Relaxed structures: ZnTiO3

In ZnTiO3, every Ti atom was replaced by Zr or Hf. Each began in the structure of ZnTiO3, and the atoms and the lattice relaxed within its symmetry.

ZnZrO3 (R3c), relaxed in r2SCAN:
{"group": "R3c", "cell": {"a": 5.304, "c": 14.39}, "sites": [["O", "18b", 0.0083, 0.3104, 0.3817], ["Zn", "6a", 0, 0, 0.0006], ["Zr", "6a", 0, 0, 0.2822]]}

ZnHfO3 (R3c), held on the lattice of ZnTiO3, relaxed in r2SCAN:
{"group": "R3c", "cell": {"a": 5.083, "c": 13.751}, "sites": [["Hf", "6a", 0, 0, 0.2196], ["O", "18b", 0.0307, 0.3639, 0.2828], ["Zn", "6a", 0, 0, 0.004]]}

ZnHfO3 (R3c), held on the lattice of ZnTiO3, relaxed in PBEsol:
{"group": "R3c", "cell": {"a": 5.071, "c": 13.716}, "sites": [["Hf", "6a", 0, 0, 0.22], ["O", "18b", 0.0004, 0.3022, 0.6161], ["Zn", "6a", 0, 0, 0.0038]]}
